Relaxed structures: YSc4InN6

In YSc4InN6, every Y atom was replaced by Al or La. Each began in the structure of YSc4InN6, and the atoms and the lattice relaxed within its symmetry.

LaSc4InN6 (C2/m), relaxed in r2SCAN (VASP):
{"group": "C2/m", "cell": {"a": 5.682, "b": 10.156, "c": 5.664, "beta": 108.58}, "sites": [["In", "2a", 0, 0, 0], ["La", "2d", 0, 0.5, 0.5], ["N", "4i", 0.2353, 0, 0.7582], ["N", "8j", 0.2498, 0.1849, 0.249], ["Sc", "4g", 0, 0.3255, 0], ["Sc", "4h", 0, 0.1694, 0.5]]}
